Relaxed structures: Cu2HgSnSTe3

In Cu2HgSnSTe3, one Hg atom in 4 was replaced by Cd or In. All runs used one cell of 32 atoms, in which the atoms and the lattice relaxed.

Cu2HgSnSTe3 (Cm), relaxed in HSE06:
{"group": "Cm", "cell": {"a": 8.608, "b": 8.688, "c": 7.344, "beta": 125.22}, "sites": [["Cu", "4b", 0.4986, 0.2776, 0.0006], ["Hg", "2a", 0.4825, 0, 0.4695], ["S", "2a", 0.1035, 0, 0.2137], ["Sn", "2a", 0.0021, 0, 0.4666], ["Te", "2a", 0.1065, 0.5, 0.1865], ["Te", "4b", 0.1303, 0.2457, 0.7588]]}

Cu2HgSnSTe3 (Cm), relaxed in HISS:
{"group": "Cm", "cell": {"a": 8.556, "b": 8.65, "c": 7.312, "beta": 125.15}, "sites": [["Cu", "4b", 0.4993, 0.2777, 0.0007], ["Hg", "2a", 0.4815, 0, 0.4693], ["S", "2a", 0.1041, 0, 0.2167], ["Sn", "2a", 0.0018, 0, 0.4669], ["Te", "2a", 0.1077, 0.5, 0.1889], ["Te", "4b", 0.1294, 0.2455, 0.756]]}

Cd substituting for Hg in Cu2HgSnSTe3 (Cm), 1 in 4, relaxed in r2SCAN:
32
Lattice="0 8.6248 0 -8.5272 -4.3124 6.0122 8.6738 -4.3124 5.9905" pbc="T T T"
Cu -0.002 1.933 0.002
Cu -0.002 6.691 0.002
Te 0.115 4.312 1.123
S -0.003 0 1.235
Sn -1.951 0 2.81
Cd 2.089 0 2.762
Hg -2.168 4.312 2.812
Sn 2.364 4.312 2.804
Te -6.379 -2.181 4.601
Te 2.218 -2.163 4.573
Te -2.084 -2.131 4.599
Te 6.522 -2.13 4.588
Te -2.084 2.131 4.599
Te 6.522 2.13 4.588
Te -6.379 2.181 4.601
Te 2.218 2.163 4.573
Cu 0.067 -2.383 6.001
Cu -4.237 -1.927 6.014
Cu 4.366 -1.923 5.993
Cu -4.237 1.927 6.014
Cu 4.366 1.923 5.993
Cu 0.067 2.383 6.001
Te -4.11 -4.312 7.14
Te 4.488 -4.312 7.107
Te 0.187 0 7.12
S 0.073 -4.312 7.224
S -4.23 0 7.236
S 4.372 0 7.221
Sn -1.857 -4.312 8.808
Hg 2.209 -4.312 8.803
Hg -2.091 0 8.813
Sn 2.437 0 8.798

Cd substituting for Hg in Cu2HgSnSTe3 (Cm), 1 in 4, relaxed in PBEsol:
32
Lattice="0 8.537 0 -8.4533 -4.2685 5.9607 8.5998 -4.2685 5.9407" pbc="T T T"
Cu -0.006 1.911 0.006
Cu -0.006 6.626 0.006
Te 0.104 4.268 1.095
S 0.024 0 1.208
Cd 2.077 0 2.735
Sn -1.925 0 2.789
Hg -2.159 4.268 2.774
Sn 2.349 4.268 2.783
Te -6.328 -2.141 4.581
Te -2.07 -2.128 4.579
Te 2.194 -2.124 4.556
Te 6.462 -2.128 4.57
Te -6.328 2.141 4.581
Te -2.07 2.128 4.579
Te 2.194 2.124 4.556
Te 6.462 2.128 4.57
Cu 4.324 -1.905 5.945
Cu 4.324 1.905 5.945
Cu 0.063 -2.36 5.952
Cu -4.203 -1.907 5.964
Cu -4.203 1.907 5.964
Cu 0.063 2.36 5.952
Te 4.442 -4.268 7.03
Te 0.176 0 7.041
Te -4.082 -4.268 7.059
S 0.099 -4.268 7.145
S 4.36 0 7.143
S -4.167 0 7.157
Sn -1.833 -4.269 8.739
Hg 2.182 -4.269 8.715
Hg -2.082 0 8.725
Sn 2.422 0 8.728

Cd substituting for Hg in Cu2HgSnSTe3 (Cm), 1 in 4, relaxed in HSE06:
32
Lattice="0 8.6856 0 -8.5319 -4.3428 6.0055 8.6847 -4.3428 5.9924" pbc="T T T"
Te 0.131 4.343 1.128
S -0.024 0 1.279
Sn -1.968 0 2.809
Cd 2.105 0 2.763
Hg -2.14 4.343 2.82
Sn 2.352 4.343 2.81
Te 2.222 -2.192 4.539
Te 6.527 -2.134 4.55
Te 6.527 2.134 4.55
Te 2.222 2.192 4.539
Te -6.383 -2.207 4.558
Te -2.084 -2.135 4.559
Te -2.084 2.135 4.559
Te -6.383 2.207 4.558
Cu 0.071 -2.409 6.002
Cu 8.677 -2.401 5.993
Cu -4.239 -1.933 6.014
Cu 4.368 -1.928 5.998
Cu -4.239 1.933 6.014
Cu 4.368 1.928 5.998
Cu 0.071 2.409 6.002
Cu 8.677 2.401 5.993
Te -4.094 -4.343 7.133
Te 4.509 -4.343 7.112
Te 0.206 0 7.122
S 0.065 -4.343 7.28
S -4.24 0 7.289
S 4.37 0 7.281
Sn -1.875 -4.343 8.803
Hg 2.24 -4.343 8.809
Hg -2.062 0 8.817
Sn 2.427 0 8.799

In substituting for Hg in Cu2HgSnSTe3 (Cm), 1 in 4, relaxed in r2SCAN:
32
Lattice="0 8.6129 0 -8.6045 -4.3065 6.0477 8.7269 -4.3065 5.9897" pbc="T T T"
Te 0.085 4.306 1.114
S 0.033 0 1.26
Sn 2.395 4.306 2.728
Sn -2.018 0 2.839
In 2.093 0 2.787
Hg -2.196 4.306 2.808
Te -6.438 -2.17 4.626
Te -2.117 -2.156 4.636
Te 2.22 -2.169 4.598
Te 6.567 -2.15 4.616
Te 6.567 2.15 4.616
Te -6.438 2.17 4.626
Te -2.117 2.156 4.636
Te 2.22 2.169 4.598
Cu -8.586 -2.383 6.044
Cu 0.048 -2.362 6.019
Cu -4.282 -1.933 6.022
Cu 4.396 -1.918 5.996
Cu -4.282 1.933 6.022
Cu 4.396 1.918 5.996
Cu -8.586 2.383 6.044
Cu 0.048 2.362 6.019
Te 4.455 -4.306 7.106
Te -4.191 -4.306 7.202
S 0.073 -4.306 7.22
S -4.236 0 7.232
Te 0.166 0 7.157
S 4.388 0 7.233
Hg 2.189 -4.306 8.808
Hg -2.119 0 8.84
Sn 2.443 0 8.817
Sn -1.847 -4.306 8.861

In substituting for Hg in Cu2HgSnSTe3 (Cm), 1 in 4, relaxed in PBEsol:
32
Lattice="0 8.5281 0 -8.5262 -4.2641 5.9964 8.6485 -4.2641 5.9404" pbc="T T T"
Te 0.075 4.264 1.084
S 0.036 0 1.227
Sn 2.38 4.264 2.706
Sn -1.998 0 2.82
In 2.077 0 2.764
Hg -2.184 4.264 2.768
Te -2.101 -2.155 4.612
Te -6.384 -2.133 4.608
Te 2.197 -2.146 4.588
Te 6.504 -2.147 4.592
Te -6.384 2.133 4.608
Te 2.197 2.146 4.588
Te 6.504 2.147 4.592
Te -2.101 2.155 4.612
Cu 4.354 -1.898 5.945
Cu 4.354 1.898 5.945
Cu -8.513 -2.363 5.999
Cu 0.044 -2.342 5.972
Cu -4.245 -1.915 5.975
Cu -4.245 1.915 5.975
Cu 0.044 2.342 5.972
Cu -8.513 2.363 5.999
Te 4.406 -4.264 7.03
Te -4.149 -4.264 7.115
S 0.098 -4.264 7.147
Te 0.158 0 7.077
S -4.17 0 7.154
S 4.376 0 7.153
Hg 2.164 -4.264 8.731
Sn 2.429 0 8.747
Sn -1.824 -4.264 8.792
Hg -2.108 0 8.751

In substituting for Hg in Cu2HgSnSTe3 (Cm), 1 in 4, relaxed in HSE06:
32
Lattice="0 8.6809 0 -8.6202 -4.3405 6.0211 8.7554 -4.3405 5.9812" pbc="T T T"
Te 0.094 4.34 1.115
S 0.018 0 1.313
Sn 2.379 4.34 2.728
Sn -2.034 0 2.833
In 2.111 0 2.78
Hg -2.184 4.34 2.804
Te -6.446 -2.196 4.571
Te -2.115 -2.164 4.586
Te 2.235 -2.192 4.552
Te 6.59 -2.155 4.569
Te -6.446 2.196 4.571
Te -2.115 2.164 4.586
Te 2.235 2.192 4.552
Te 6.59 2.155 4.569
Cu -8.601 -2.406 6.014
Cu 0.053 -2.388 6.006
Cu -4.287 -1.938 6.001
Cu 4.416 -1.924 5.986
Cu -4.287 1.938 6.001
Cu 4.416 1.924 5.986
Cu -8.601 2.406 6.014
Cu 0.053 2.388 6.006
Te 4.492 -4.34 7.096
Te 0.193 0 7.139
Te -4.184 -4.34 7.18
S 0.06 -4.34 7.263
S -4.257 0 7.268
S 4.394 0 7.274
Sn -1.869 -4.34 8.835
Hg 2.223 -4.34 8.786
Hg -2.092 0 8.812
Sn 2.441 0 8.799

In substituting for Hg in Cu2HgSnSTe3 (Cm), 1 in 4, relaxed in HISS:
32
Lattice="0 8.6452 0 -8.5753 -4.3226 5.9941 8.7114 -4.3226 5.9567" pbc="T T T"
Te 0.094 4.323 1.126
S 0.015 0 1.328
Sn 2.362 4.323 2.722
Sn -2.025 0 2.816
In 2.1 0 2.767
Hg -2.18 4.323 2.794
Te -6.409 -2.189 4.534
Te 2.229 -2.182 4.516
Te -2.098 -2.149 4.549
Te 6.561 -2.142 4.533
Te -2.098 2.149 4.549
Te 6.561 2.142 4.533
Te -6.409 2.189 4.534
Te 2.229 2.182 4.516
Cu -8.553 -2.396 5.986
Cu 0.058 -2.377 5.981
Cu -4.26 -1.928 5.972
Cu 4.4 -1.915 5.962
Cu -4.26 1.928 5.972
Cu 4.4 1.915 5.962
Cu -8.553 2.396 5.986
Cu 0.058 2.377 5.981
Te 4.47 -4.323 7.08
Te 0.193 0 7.126
Te -4.161 -4.323 7.161
S 0.053 -4.323 7.25
S -4.245 0 7.255
S 4.365 0 7.263
Hg 2.207 -4.323 8.747
Sn -1.864 -4.323 8.794
Hg -2.09 0 8.774
Sn 2.426 0 8.763
